Relaxed structures from a DFT study of Sb on Dy's site in Dy2O3 (Ia-3)

They can include metastable forms and reference structures, such as a clean host or a free molecule. Learned potentials proposed many of the starting structures, and made any amorphous part.

A periodic cell (Dy31O48Sb, charge +2), relaxed in HSE06:
80
Lattice="0 0 -10.5989 0 10.5989 0 10.5989 0 0" pbc="T T T"
Dy 7.944 2.287 -10.576
Dy 2.655 2.994 -10.552
O 9.261 9.341 -9.781
O 3.831 1.379 -9.561
O 6.824 3.922 -9.561
O 1.498 6.721 -9.56
O 9.777 1.336 -9.343
O 1.257 9.778 -9.264
O 1.039 3.832 -9.223
O 6.348 6.82 -9.247
O 4.176 9.1 -9.237
O 6.72 1.041 -9.103
O 3.924 4.251 -9.099
O 9.234 6.419 -9.104
Dy 5.318 2.66 -8.285
Dy 0.024 7.945 -8.315
Dy 2.993 0.05 -7.945
Dy 2.314 5.318 -7.941
Dy 7.615 5.322 -7.949
Dy 8.31 10.572 -7.947
Dy 0.048 2.657 -7.608
Dy 5.277 7.948 -7.618
O 1.377 1.04 -6.769
O 9.243 4.248 -6.823
O 3.918 6.355 -6.789
O 6.675 9.56 -6.827
O 4.25 1.502 -6.676
O 6.354 3.813 -6.682
O 1.039 6.825 -6.68
O 9.558 9.1 -6.723
O 9.1 1.364 -6.423
O 6.784 6.679 -6.357
O 3.776 9.243 -6.353
O 1.501 3.925 -6.35
Dy 5.298 0 -5.301
Dy 10.596 0 -5.3
Dy 2.66 2.316 -5.282
Dy 7.946 2.983 -5.323
Dy 5.297 5.298 -5.303
Dy 10.597 5.3 -5.302
Dy 2.651 7.615 -5.279
Dy 7.938 8.283 -5.324
O 6.819 1.354 -4.251
O 9.094 6.674 -4.253
O 3.812 3.919 -4.245
O 1.496 9.235 -4.182
O 1.04 1.499 -3.881
O 9.559 3.774 -3.925
O 4.243 6.785 -3.922
O 6.347 9.095 -3.927
O 3.92 1.039 -3.776
O 6.678 4.244 -3.816
O 1.354 6.349 -3.781
O 9.218 9.556 -3.833
Dy 5.321 2.651 -2.986
Dy 10.55 7.941 -2.997
Dy 2.285 0.024 -2.655
Dy 2.982 5.279 -2.653
Dy 8.282 5.277 -2.663
Dy 7.604 10.551 -2.66
Dy 10.571 2.653 -2.29
Dy 5.276 7.938 -2.318
O 1.363 4.178 -1.501
O 6.673 6.348 -1.506
O 3.877 9.558 -1.501
O 6.418 1.496 -1.366
O 4.247 3.777 -1.358
O 9.556 6.767 -1.382
O 9.339 0.819 -1.338
O 0.818 9.262 -1.261
O 9.1 3.878 -1.043
O 3.773 6.677 -1.041
O 6.766 9.219 -1.044
O 1.335 1.259 -0.823
Sb 0 -0.001 -0.003
Dy 0 5.3 -0.003
Dy 5.299 5.298 -0.004
Dy 7.941 7.605 -0.05
Dy 2.651 8.312 -0.03
Dy 5.298 10.598 -0.001

A periodic cell (Dy31O48Sb, charge +1, net moment 1 μB), relaxed in HSE06:
80
Lattice="0 0 -10.5989 0 10.5989 0 10.5989 0 0" pbc="T T T"
Dy 7.949 2.298 -10.59
Dy 2.652 2.989 -10.576
O 9.177 9.288 -9.661
O 3.815 1.375 -9.556
O 6.809 3.924 -9.562
O 1.495 6.695 -9.557
O 9.658 1.421 -9.291
O 1.044 3.816 -9.226
O 6.348 6.807 -9.24
O 4.217 9.102 -9.235
O 1.309 9.659 -9.18
O 6.694 1.044 -9.105
O 3.926 4.251 -9.103
O 9.231 6.381 -9.105
Dy 5.309 2.655 -8.287
Dy 0.011 7.951 -8.303
Dy 7.613 5.308 -7.953
Dy 8.3 10.587 -7.953
Dy 2.988 0.025 -7.949
Dy 2.313 5.31 -7.946
Dy 0.024 2.652 -7.612
Dy 5.289 7.949 -7.617
O 1.374 1.045 -6.785
O 9.236 4.25 -6.81
O 3.924 6.351 -6.794
O 6.673 9.559 -6.813
O 4.25 1.498 -6.675
O 6.351 3.807 -6.676
O 1.038 6.81 -6.677
O 9.553 9.102 -6.697
O 9.101 1.366 -6.383
O 6.791 6.673 -6.355
O 3.79 9.237 -6.351
O 1.497 3.927 -6.35
Dy -0.001 0 -5.302
Dy 5.298 0 -5.302
Dy 2.654 2.314 -5.291
Dy 7.949 2.984 -5.311
Dy 5.298 5.299 -5.302
Dy 10.598 5.299 -5.301
Dy 2.648 7.614 -5.293
Dy 7.942 8.284 -5.312
O 6.806 1.361 -4.252
O 9.099 6.672 -4.254
O 3.806 3.925 -4.25
O 1.495 9.232 -4.22
O 1.043 1.496 -3.906
O 9.558 3.788 -3.927
O 4.245 6.792 -3.928
O 6.346 9.1 -3.929
O 3.923 1.039 -3.791
O 6.673 4.246 -3.809
O 1.36 6.349 -3.794
O 9.222 9.554 -3.82
Dy 5.307 2.648 -2.987
Dy 10.571 7.946 -2.992
Dy 2.297 0.012 -2.65
Dy 2.983 5.29 -2.651
Dy 8.283 5.288 -2.658
Dy 7.608 10.572 -2.655
Dy 10.586 2.648 -2.3
Dy 5.288 7.943 -2.317
O 1.366 4.218 -1.499
O 6.671 6.347 -1.501
O 3.903 9.553 -1.499
O 9.287 0.94 -1.424
O 6.38 1.496 -1.369
O 4.249 3.791 -1.364
O 9.553 6.781 -1.378
O 0.939 9.177 -1.313
O 9.101 3.903 -1.047
O 3.787 6.674 -1.042
O 6.78 9.223 -1.047
O 1.42 1.31 -0.942
Dy 5.298 0 -0.003
Sb 10.597 0 -0.003
Dy 5.298 5.299 -0.002
Dy 10.598 5.299 -0.002
Dy 7.945 7.609 -0.029
Dy 2.647 8.301 -0.014

A periodic cell (Dy31O48Sb), relaxed in HSE06:
80
Lattice="0 0 -10.5989 0 10.5989 0 10.5989 0 0" pbc="T T T"
Dy 2.657 2.983 -10.591
Dy 5.316 10.594 -10.596
O 3.814 1.367 -9.554
O 6.808 3.924 -9.558
O 1.509 6.678 -9.548
O 9.073 9.198 -9.503
O 9.587 1.474 -9.251
O 1.056 3.802 -9.227
O 6.348 6.788 -9.23
O 4.259 9.102 -9.222
O 6.688 1.045 -9.101
O 3.936 4.248 -9.103
O 9.242 6.332 -9.099
O 1.348 9.584 -9.132
Dy 5.313 2.646 -8.292
Dy 0 7.951 -8.288
Dy 2.995 0.005 -7.951
Dy 7.619 5.294 -7.952
Dy 2.319 5.299 -7.95
Dy 8.298 10.596 -7.945
Dy 0.017 2.644 -7.613
Dy 5.311 7.947 -7.609
O 1.38 1.041 -6.794
O 9.239 4.247 -6.799
O 3.939 6.341 -6.798
O 6.68 9.555 -6.796
O 4.261 1.493 -6.675
O 6.355 3.796 -6.669
O 1.051 6.796 -6.672
O 9.574 9.101 -6.656
O 3.806 9.226 -6.35
O 9.117 1.373 -6.344
O 1.506 3.923 -6.347
O 6.81 6.667 -6.345
Dy 0.009 0.002 -5.29
Dy 2.659 2.305 -5.298
Dy 7.961 2.985 -5.296
Dy 0.008 5.296 -5.303
Dy 5.31 5.297 -5.299
Dy 2.659 7.606 -5.3
Dy 7.96 8.287 -5.3
Dy 5.304 10.593 -5.301
O 6.8 1.366 -4.261
O 3.811 3.925 -4.255
O 9.11 6.666 -4.256
O 1.51 9.227 -4.259
O 1.062 1.497 -3.919
O 9.568 3.802 -3.928
O 4.264 6.795 -3.928
O 6.351 9.095 -3.933
O 3.936 1.038 -3.801
O 6.68 4.251 -3.8
O 1.379 6.337 -3.806
O 9.237 9.55 -3.796
Dy 5.308 2.644 -2.988
Dy 0.009 7.942 -2.994
Dy 7.614 10.597 -2.654
Dy 2.999 5.297 -2.649
Dy 8.299 5.298 -2.648
Dy 2.322 10.587 -2.646
Dy 0.009 2.653 -2.313
Dy 5.311 7.948 -2.31
O 9.211 1.097 -1.544
O 1.387 4.249 -1.491
O 6.677 6.338 -1.501
O 3.95 9.557 -1.497
O 6.344 1.496 -1.367
O 4.259 3.795 -1.369
O 9.565 6.801 -1.371
O 1.095 9.067 -1.386
O 1.483 1.337 -1.016
O 9.113 3.941 -1.036
O 3.813 6.667 -1.042
O 6.813 9.224 -1.045
Dy 7.967 2.307 -0.009
Dy 0.015 5.303 -0.001
Dy 5.31 5.29 -0.003
Dy 7.955 7.602 0.001
Dy 2.667 8.282 -0.002
Sb 0.005 10.575 -0.016

A periodic cell (Dy31O48Sb, charge -1, net moment 1 μB), relaxed in HSE06:
80
Lattice="0 0 -10.5989 0 10.5989 0 10.5989 0 0" pbc="T T T"
Dy 2.626 2.973 -10.594
Dy 7.964 7.638 -10.583
Sb 0.228 0.23 -10.371
O 3.812 1.371 -9.571
O 6.779 3.928 -9.563
O 1.494 6.642 -9.559
O 9.013 9.178 -9.401
O 9.422 1.556 -9.205
O 1.029 3.813 -9.23
O 6.337 6.791 -9.232
O 4.271 9.106 -9.228
O 6.642 1.042 -9.106
O 3.916 4.247 -9.108
O 9.217 6.304 -9.109
O 1.395 9.422 -9.044
Dy 5.295 2.642 -8.3
Dy 10.554 7.929 -8.28
Dy 2.972 0.007 -7.974
Dy 2.3 5.296 -7.959
Dy 7.601 5.285 -7.959
Dy 8.249 0 -7.938
Dy 0.006 2.627 -7.628
Dy 5.298 7.95 -7.613
O 1.37 1.03 -6.788
O 9.226 4.248 -6.805
O 3.929 6.337 -6.808
O 6.656 9.547 -6.783
O 4.246 1.493 -6.684
O 6.337 3.793 -6.671
O 1.038 6.779 -6.673
O 9.551 9.089 -6.632
O 1.492 3.917 -6.354
O 3.795 9.228 -6.353
O 9.105 1.373 -6.33
O 6.801 6.663 -6.346
Dy 2.641 2.301 -5.305
Dy 7.949 2.988 -5.302
Dy 5.297 5.298 -5.303
Dy 10.592 5.299 -5.307
Dy 2.641 7.602 -5.316
Dy 7.951 8.285 -5.285
Dy 5.293 10.593 -5.301
Dy 10.589 10.594 -5.298
O 6.791 1.369 -4.263
O 3.792 3.93 -4.263
O 9.103 6.67 -4.257
O 1.491 9.218 -4.297
O 1.041 1.495 -3.959
O 9.546 3.818 -3.944
O 4.255 6.802 -3.938
O 6.343 9.104 -3.931
O 3.927 1.038 -3.821
O 6.662 4.256 -3.799
O 1.368 6.338 -3.81
O 9.231 9.549 -3.787
Dy 5.284 2.642 -2.999
Dy 0.017 7.965 -2.963
Dy 2.987 5.299 -2.65
Dy 2.32 10.555 -2.672
Dy 7.637 0.018 -2.636
Dy 8.284 5.316 -2.649
Dy -0.001 2.663 -2.351
Dy 5.315 7.952 -2.316
O 9.178 1.199 -1.587
O 1.372 4.271 -1.495
O 6.669 6.344 -1.497
O 3.968 9.553 -1.512
O 6.303 1.492 -1.383
O 4.247 3.796 -1.373
O 9.549 6.814 -1.369
O 1.199 9.014 -1.423
O 1.555 1.396 -1.178
O 3.817 6.657 -1.054
O 6.813 9.232 -1.052
O 9.088 3.968 -1.049
Dy 7.928 2.321 -0.046
Dy 5.299 5.293 -0.008
Dy 10.593 5.303 -0.011
Dy 2.662 8.25 -0.002
Dy 5.302 10.59 -0.007

A periodic cell (Dy31O48Sb, charge -2), relaxed in HSE06:
80
Lattice="0 0 -10.5989 0 10.5989 0 10.5989 0 0" pbc="T T T"
Dy 7.942 7.621 -10.585
Dy 2.66 8.243 -10.597
Dy 2.597 2.957 -10.536
Sb 0.471 0.47 -10.13
O 3.89 1.39 -9.586
O 6.784 3.919 -9.575
O 1.489 6.657 -9.559
O 8.872 9.088 -9.308
O 9.395 1.602 -9.186
O 1.013 3.891 -9.213
O 6.314 6.769 -9.234
O 4.279 9.123 -9.223
O 6.657 1.043 -9.111
O 3.918 4.251 -9.091
O 9.211 6.28 -9.121
O 1.42 9.389 -8.99
Dy 5.315 2.643 -8.305
Dy 10.52 7.941 -8.292
Dy 2.957 0.065 -8.001
Dy 2.294 5.316 -7.958
Dy 7.607 5.274 -7.966
Dy 8.241 0.002 -7.94
Dy 0.065 2.598 -7.644
Dy 5.299 7.962 -7.619
O 9.229 4.237 -6.812
O 3.933 6.346 -6.808
O 6.65 9.556 -6.778
O 1.388 1.015 -6.71
O 4.25 1.511 -6.681
O 6.345 3.795 -6.667
O 1.023 6.784 -6.683
O 9.557 9.091 -6.616
O 1.509 3.919 -6.351
O 6.798 6.659 -6.354
O 3.789 9.23 -6.363
O 9.121 1.379 -6.324
Dy 2.642 2.296 -5.284
Dy 7.96 2.981 -5.301
Dy 5.296 5.298 -5.303
Dy 10.584 5.293 -5.329
Dy 2.633 7.607 -5.329
Dy 7.947 8.282 -5.294
Dy 5.271 10.585 -5.307
Dy 10.577 10.594 -5.278
O 6.768 1.367 -4.285
O 3.792 3.935 -4.254
O 9.083 6.649 -4.279
O 1.48 9.212 -4.322
O 9.555 3.822 -3.951
O 6.322 9.085 -3.95
O 1.041 1.489 -3.945
O 4.245 6.8 -3.942
O 3.917 1.024 -3.816
O 6.657 4.247 -3.802
O 1.365 6.315 -3.833
O 9.213 9.527 -3.784
Dy 5.271 2.635 -2.993
Dy 0.015 7.943 -2.981
Dy 7.621 0.017 -2.657
Dy 8.28 5.306 -2.654
Dy 2.306 10.521 -2.659
Dy 2.98 5.301 -2.639
Dy 0.002 2.662 -2.359
Dy 5.305 7.949 -2.318
O 9.09 1.291 -1.725
O 1.377 4.279 -1.479
O 6.649 6.323 -1.517
O 1.295 8.868 -1.516
O 3.984 9.56 -1.51
O 6.281 1.482 -1.388
O 4.236 3.79 -1.371
O 9.525 6.817 -1.387
O 1.604 1.42 -1.209
O 6.816 9.215 -1.074
O 9.09 3.985 -1.043
O 3.822 6.651 -1.044
Dy 7.941 2.309 -0.079
Dy 5.294 5.272 -0.016
Dy 10.593 5.324 -0.023
Dy 5.322 10.578 -0.007

A periodic cell (Dy31O48Sb, charge +2), relaxed in DD-RSH-CAM:
80
Lattice="0 0 -10.5989 0 10.5989 0 10.5989 0 0" pbc="T T T"
Dy 7.947 2.284 -10.576
Dy 2.654 2.991 -10.551
O 9.272 9.345 -9.789
O 3.835 1.38 -9.558
O 6.822 3.919 -9.562
O 1.494 6.723 -9.559
O 9.786 1.325 -9.349
O 1.252 9.786 -9.275
O 1.042 3.836 -9.221
O 6.353 6.819 -9.246
O 4.174 9.104 -9.236
O 6.722 1.042 -9.106
O 3.922 4.248 -9.101
O 9.232 6.425 -9.106
Dy 5.32 2.661 -8.284
Dy 0.024 7.949 -8.317
Dy 7.615 5.319 -7.951
Dy 8.313 10.574 -7.951
Dy 2.99 0.05 -7.946
Dy 2.316 5.321 -7.94
Dy 0.049 2.654 -7.61
Dy 5.277 7.947 -7.619
O 1.38 1.043 -6.765
O 9.243 4.245 -6.821
O 3.918 6.357 -6.785
O 6.678 9.558 -6.826
O 4.248 1.5 -6.678
O 6.356 3.816 -6.682
O 1.038 6.823 -6.682
O 9.554 9.102 -6.726
O 9.103 1.365 -6.427
O 1.499 3.923 -6.353
O 6.782 6.679 -6.361
O 3.779 9.244 -6.356
Dy -0.001 -0.001 -5.303
Dy 5.298 0 -5.302
Dy 2.66 2.317 -5.28
Dy 7.947 2.982 -5.323
Dy -0.001 5.298 -5.302
Dy 5.299 5.299 -5.302
Dy 2.65 7.616 -5.282
Dy 7.935 8.281 -5.322
O 9.098 6.675 -4.252
O 6.817 1.355 -4.247
O 3.815 3.919 -4.244
O 1.493 9.233 -4.176
O 1.041 1.496 -3.878
O 9.557 3.774 -3.921
O 4.24 6.783 -3.922
O 6.348 9.099 -3.926
O 3.918 1.04 -3.778
O 6.679 4.24 -3.818
O 1.354 6.354 -3.783
O 9.217 9.557 -3.839
Dy 5.318 2.651 -2.985
Dy 10.546 7.944 -2.994
Dy 2.283 0.025 -2.652
Dy 2.981 5.278 -2.654
Dy 8.28 5.279 -2.664
Dy 7.606 10.547 -2.657
Dy 10.574 2.65 -2.287
Dy 5.278 7.937 -2.32
O 1.364 4.175 -1.496
O 6.674 6.349 -1.502
O 3.874 9.556 -1.499
O 6.423 1.495 -1.368
O 4.244 3.78 -1.357
O 9.555 6.762 -1.383
O 9.344 0.812 -1.328
O 0.812 9.272 -1.256
O 9.101 3.875 -1.046
O 3.773 6.679 -1.043
O 6.761 9.218 -1.045
O 1.325 1.253 -0.815
Dy 7.943 7.607 -0.054
Sb -0.001 -0.001 -0.003
Dy 5.298 0 -0.003
Dy 5.297 5.3 -0.002
Dy 10.597 5.298 -0.002
Dy 2.649 8.314 -0.026

A periodic cell (Dy31O48Sb, charge +1, net moment 1 μB), relaxed in DD-RSH-CAM:
80
Lattice="0 0 -10.5989 0 10.5989 0 10.5989 0 0" pbc="T T T"
Dy 7.948 2.295 -10.587
Dy 2.652 2.994 -10.572
O 9.193 9.296 -9.675
O 3.819 1.376 -9.558
O 6.81 3.924 -9.558
O 1.495 6.7 -9.559
O 9.671 1.404 -9.298
O 1.042 3.82 -9.225
O 6.348 6.808 -9.238
O 4.211 9.105 -9.233
O 1.302 9.672 -9.197
O 6.7 1.042 -9.105
O 3.925 4.252 -9.1
O 9.229 6.386 -9.108
Dy 5.311 2.655 -8.29
Dy 0.012 7.949 -8.306
Dy 7.611 5.313 -7.951
Dy 8.302 10.584 -7.951
Dy 2.993 0.029 -7.947
Dy 2.31 5.311 -7.946
Dy 0.028 2.654 -7.607
Dy 5.285 7.949 -7.615
O 1.375 1.043 -6.781
O 9.234 4.249 -6.811
O 3.921 6.351 -6.791
O 6.673 9.556 -6.814
O 4.251 1.501 -6.675
O 6.35 3.81 -6.68
O 1.042 6.812 -6.677
O 9.556 9.102 -6.703
O 9.104 1.368 -6.389
O 6.787 6.677 -6.353
O 3.789 9.235 -6.352
O 1.5 3.926 -6.349
Dy 5.298 0 -5.302
Dy 10.597 0 -5.302
Dy 2.654 2.311 -5.289
Dy 7.947 2.985 -5.315
Dy 5.298 5.298 -5.302
Dy 10.597 5.299 -5.302
Dy 2.649 7.612 -5.288
Dy 7.943 8.288 -5.316
O 6.807 1.363 -4.252
O 9.096 6.672 -4.255
O 3.809 3.921 -4.25
O 1.492 9.23 -4.215
O 1.041 1.496 -3.901
O 9.555 3.787 -3.928
O 4.247 6.788 -3.924
O 6.346 9.097 -3.929
O 3.924 1.043 -3.789
O 6.676 4.248 -3.813
O 1.362 6.348 -3.793
O 9.221 9.554 -3.822
Dy 5.312 2.65 -2.989
Dy 10.569 7.944 -2.997
Dy 2.294 0.013 -2.653
Dy 2.985 5.286 -2.653
Dy 8.287 5.286 -2.657
Dy 7.603 10.57 -2.657
Dy 10.583 2.65 -2.298
Dy 5.285 7.944 -2.313
O 1.367 4.212 -1.496
O 6.671 6.347 -1.504
O 3.897 9.557 -1.498
O 9.295 0.926 -1.407
O 6.385 1.493 -1.371
O 4.248 3.79 -1.365
O 9.553 6.779 -1.379
O 0.925 9.194 -1.305
O 9.102 3.898 -1.044
O 3.786 6.673 -1.045
O 6.778 9.222 -1.047
O 1.403 1.303 -0.929
Sb -0.001 0 -0.002
Dy 5.299 -0.001 -0.002
Dy 5.298 5.299 -0.003
Dy 10.598 5.299 -0.003
Dy 7.943 7.604 -0.031
Dy 2.649 8.303 -0.017

A periodic cell (Dy31O48Sb, charge -1, net moment 1 μB), relaxed in DD-RSH-CAM:
80
Lattice="0 0 -10.5989 0 10.5989 0 10.5989 0 0" pbc="T T T"
Dy 2.623 2.97 -10.584
Dy 7.963 7.635 -10.582
Sb 0.226 0.227 -10.374
O 3.82 1.37 -9.573
O 6.78 3.927 -9.557
O 1.496 6.648 -9.555
O 9.013 9.172 -9.394
O 9.436 1.535 -9.214
O 1.027 3.821 -9.231
O 6.336 6.79 -9.23
O 4.263 9.108 -9.225
O 6.647 1.046 -9.105
O 3.917 4.249 -9.11
O 9.218 6.307 -9.111
O 1.387 9.437 -9.066
Dy 5.291 2.643 -8.302
Dy 10.556 7.932 -8.281
Dy 2.969 0.017 -7.977
Dy 2.299 5.292 -7.957
Dy 7.603 5.29 -7.959
Dy 8.25 10.592 -7.938
Dy 0.016 2.624 -7.631
Dy 5.299 7.952 -7.613
O 1.369 1.028 -6.78
O 9.226 4.242 -6.808
O 3.927 6.341 -6.806
O 6.654 9.544 -6.779
O 4.248 1.491 -6.683
O 6.34 3.795 -6.673
O 1.043 6.78 -6.674
O 9.553 9.092 -6.632
O 1.49 3.918 -6.352
O 3.792 9.227 -6.359
O 9.107 1.376 -6.338
O 6.797 6.664 -6.346
Dy 2.643 2.299 -5.309
Dy 7.951 2.988 -5.302
Dy 5.295 5.296 -5.305
Dy 10.59 5.303 -5.31
Dy 2.641 7.604 -5.311
Dy 7.952 8.287 -5.287
Dy 5.29 10.591 -5.298
Dy 10.587 10.596 -5.294
O 6.788 1.371 -4.264
O 3.794 3.928 -4.26
O 9.101 6.671 -4.255
O 1.49 9.219 -4.294
O 1.045 1.496 -3.953
O 9.543 3.822 -3.946
O 4.255 6.798 -3.937
O 6.345 9.102 -3.93
O 3.926 1.044 -3.82
O 6.663 4.255 -3.803
O 1.37 6.337 -3.812
O 9.228 9.547 -3.787
Dy 5.289 2.642 -2.997
Dy 0.018 7.964 -2.966
Dy 2.319 10.557 -2.669
Dy 7.634 0.019 -2.637
Dy 2.987 5.3 -2.649
Dy 8.286 5.313 -2.648
Dy 10.591 2.663 -2.35
Dy 5.312 7.953 -2.314
O 9.171 1.207 -1.587
O 1.375 4.263 -1.494
O 6.67 6.346 -1.499
O 3.968 9.555 -1.509
O 6.306 1.491 -1.382
O 4.241 3.793 -1.374
O 9.546 6.814 -1.372
O 1.206 9.014 -1.43
O 1.534 1.387 -1.164
O 3.821 6.655 -1.057
O 6.813 9.229 -1.054
O 9.091 3.968 -1.047
Dy 7.931 2.32 -0.044
Dy 5.302 5.291 -0.01
Dy 10.595 5.307 -0.013
Dy 2.662 8.251 -0.009
Dy 5.306 10.588 -0.005

A periodic cell (Dy31O48Sb, charge -2), relaxed in DD-RSH-CAM:
80
Lattice="0 0 -10.5989 0 10.5989 0 10.5989 0 0" pbc="T T T"
Dy 7.942 7.62 -10.584
Dy 2.597 2.955 -10.535
Sb 0.473 0.474 -10.127
O 3.892 1.39 -9.585
O 6.783 3.919 -9.571
O 1.489 6.661 -9.555
O 8.865 9.079 -9.293
O 9.405 1.582 -9.193
O 1.015 3.893 -9.212
O 6.314 6.767 -9.234
O 4.274 9.124 -9.222
O 6.662 1.047 -9.111
O 3.918 4.25 -9.093
O 9.213 6.283 -9.122
O 1.411 9.4 -9.013
Dy 5.313 2.643 -8.306
Dy 10.524 7.941 -8.291
Dy 2.954 0.066 -8.003
Dy 2.294 5.314 -7.959
Dy 7.607 5.276 -7.967
Dy 8.239 0 -7.935
Dy 0.066 2.598 -7.646
Dy 5.298 7.961 -7.62
O 9.228 4.233 -6.814
O 3.93 6.349 -6.805
O 6.648 9.552 -6.772
O 1.388 1.017 -6.708
O 4.249 1.509 -6.681
O 6.347 3.797 -6.669
O 1.028 6.783 -6.682
O 9.559 9.095 -6.615
O 1.507 3.919 -6.352
O 6.796 6.661 -6.355
O 3.787 9.229 -6.367
O 9.122 1.379 -6.329
Dy 2.641 2.295 -5.287
Dy 7.96 2.981 -5.303
Dy 5.295 5.297 -5.304
Dy 10.584 5.294 -5.331
Dy 2.633 7.609 -5.326
Dy 7.947 8.284 -5.294
Dy 5.269 10.585 -5.306
Dy 10.579 10.598 -5.277
O 6.766 1.368 -4.286
O 3.795 3.932 -4.252
O 9.085 6.651 -4.277
O 1.479 9.214 -4.318
O 9.55 3.828 -3.953
O 1.045 1.49 -3.939
O 4.244 6.797 -3.94
O 6.323 9.086 -3.949
O 3.917 1.03 -3.817
O 6.66 4.246 -3.804
O 1.366 6.314 -3.835
O 9.213 9.527 -3.785
Dy 5.275 2.634 -2.993
Dy 0.016 7.942 -2.982
Dy 7.619 0.018 -2.658
Dy 8.283 5.307 -2.653
Dy 2.308 10.525 -2.659
Dy 2.98 5.299 -2.64
Dy -0.001 2.666 -2.361
Dy 5.305 7.949 -2.317
O 9.079 1.306 -1.733
O 1.378 4.274 -1.478
O 6.651 6.324 -1.515
O 1.308 8.863 -1.523
O 3.985 9.561 -1.505
O 6.284 1.481 -1.387
O 4.232 3.788 -1.372
O 9.525 6.816 -1.387
O 1.583 1.412 -1.199
O 6.814 9.214 -1.075
O 9.094 3.986 -1.042
O 3.828 6.649 -1.049
Dy 7.941 2.309 -0.075
Dy 5.293 5.27 -0.016
Dy 10.596 5.324 -0.021
Dy 2.665 8.24 -0.001
Dy 5.324 10.581 -0.003

A periodic cell (Dy31O48Sb), relaxed in HSE06:
80
Lattice="0 0 -10.5989 0 10.5989 0 10.5989 0 0" pbc="T T T"
Dy 2.649 2.977 -10.569
Dy 7.952 7.595 -10.585
Dy 5.342 10.588 -10.581
O 3.828 1.366 -9.558
O 6.812 3.922 -9.558
O 1.515 6.718 -9.523
O 9.7 1.371 -9.337
O 8.955 9.107 -9.349
O 1.053 3.817 -9.227
O 6.332 6.776 -9.229
O 4.244 9.114 -9.204
O 1.266 9.694 -9.235
O 6.728 1.069 -9.095
O 3.925 4.241 -9.11
O 9.258 6.309 -9.087
Dy 5.319 2.648 -8.294
Dy 10.569 7.953 -8.28
Dy 2.99 0.025 -7.96
Dy 2.316 5.306 -7.944
Dy 7.619 5.294 -7.95
Dy 8.287 10.581 -7.911
Dy 0.036 2.636 -7.619
Dy 5.311 7.944 -7.606
O 1.381 1.037 -6.779
O 9.24 4.23 -6.817
O 3.942 6.337 -6.796
O 6.673 9.551 -6.783
O 4.253 1.483 -6.685
O 6.349 3.797 -6.67
O 1.053 6.801 -6.671
O 9.598 9.105 -6.611
O 9.13 1.393 -6.357
O 1.5 3.912 -6.354
O 3.791 9.227 -6.365
O 6.812 6.669 -6.344
Dy 0.002 0.014 -5.267
Dy 2.665 2.304 -5.291
Dy 7.957 2.993 -5.298
Dy 5.317 5.3 -5.293
Dy 10.597 5.303 -5.319
Dy 2.658 7.605 -5.299
Dy 7.965 8.286 -5.287
Dy 5.294 10.586 -5.295
O 6.791 1.366 -4.278
O 3.811 3.927 -4.26
O 9.104 6.661 -4.261
O 1.522 9.244 -4.278
O 1.086 1.502 -3.881
O 9.567 3.816 -3.937
O 4.265 6.798 -3.928
O 6.344 9.088 -3.939
O 3.937 1.038 -3.797
O 6.684 4.253 -3.794
O 1.379 6.321 -3.816
O 9.238 9.555 -3.777
Dy 5.31 2.645 -2.993
Dy 0.021 7.94 -2.999
Dy 7.607 0.01 -2.657
Dy 3.005 5.296 -2.652
Dy 8.301 5.309 -2.644
Dy 2.329 10.562 -2.639
Dy 10.591 2.688 -2.327
Dy 5.323 7.948 -2.311
O 9.116 1.255 -1.671
O 1.407 4.236 -1.477
O 6.672 6.331 -1.505
O 1.241 8.96 -1.471
O 3.994 9.579 -1.492
O 6.319 1.505 -1.352
O 4.243 3.777 -1.369
O 9.571 6.82 -1.368
O 9.119 3.986 -1.01
O 3.825 6.659 -1.045
O 6.83 9.224 -1.04
O 1.379 1.255 -0.904
Dy 7.972 2.311 -0.041
Dy 0.027 5.327 -0.005
Dy 5.315 5.276 -0.012
Dy 2.7 8.27 -0.018
Sb 10.577 10.551 -0.042

A periodic cell (Dy31O48Sb), relaxed in DD-RSH-CAM:
80
Lattice="0 0 -10.5989 0 10.5989 0 10.5989 0 0" pbc="T T T"
Dy 2.648 2.973 -10.575
Dy 7.956 7.601 -10.586
Dy 5.339 10.589 -10.582
O 3.827 1.367 -9.553
O 6.81 3.919 -9.559
O 1.512 6.716 -9.521
O 8.975 9.114 -9.357
O 9.703 1.355 -9.342
O 1.262 9.702 -9.253
O 1.057 3.815 -9.227
O 6.336 6.779 -9.229
O 4.237 9.116 -9.204
O 6.724 1.069 -9.099
O 3.924 4.237 -9.113
O 9.257 6.316 -9.089
Dy 5.321 2.65 -8.293
Dy 10.573 7.959 -8.284
Dy 2.986 0.022 -7.959
Dy 7.618 5.293 -7.956
Dy 2.319 5.305 -7.944
Dy 8.293 10.579 -7.923
Dy 0.03 2.634 -7.626
Dy 5.311 7.946 -7.606
O 1.38 1.041 -6.783
O 9.239 4.23 -6.813
O 3.94 6.341 -6.794
O 6.677 9.55 -6.783
O 4.251 1.482 -6.687
O 6.355 3.799 -6.668
O 1.054 6.796 -6.671
O 9.595 9.109 -6.615
O 9.132 1.39 -6.364
O 1.497 3.912 -6.357
O 3.792 9.226 -6.367
O 6.812 6.667 -6.347
Dy 0.005 0.016 -5.267
Dy 2.664 2.305 -5.292
Dy 7.962 2.986 -5.296
Dy 0.001 5.301 -5.314
Dy 5.315 5.303 -5.294
Dy 2.656 7.607 -5.298
Dy 7.962 8.287 -5.289
Dy 5.294 10.584 -5.296
O 6.789 1.366 -4.274
O 3.816 3.926 -4.255
O 9.109 6.666 -4.257
O 1.518 9.242 -4.27
O 1.089 1.501 -3.883
O 9.564 3.819 -3.933
O 4.262 6.795 -3.925
O 6.348 9.093 -3.934
O 3.936 1.039 -3.801
O 6.683 4.249 -3.798
O 1.379 6.326 -3.813
O 9.237 9.553 -3.787
Dy 5.309 2.64 -2.987
Dy 0.02 7.945 -2.991
Dy 7.613 0.009 -2.653
Dy 3.001 5.296 -2.649
Dy 8.3 5.309 -2.644
Dy 2.325 10.566 -2.636
Dy 10.591 2.681 -2.324
Dy 5.321 7.95 -2.311
O 9.122 1.252 -1.658
O 1.406 4.23 -1.474
O 6.676 6.337 -1.501
O 1.231 8.982 -1.459
O 3.987 9.575 -1.488
O 6.327 1.499 -1.352
O 4.243 3.781 -1.369
O 9.57 6.812 -1.369
O 9.123 3.982 -1.015
O 3.826 6.662 -1.046
O 6.822 9.223 -1.04
O 1.363 1.248 -0.898
Dy 7.981 2.307 -0.036
Dy 0.028 5.326 -0.004
Dy 5.315 5.279 -0.009
Dy 2.691 8.275 -0.019
Sb 10.58 10.545 -0.046
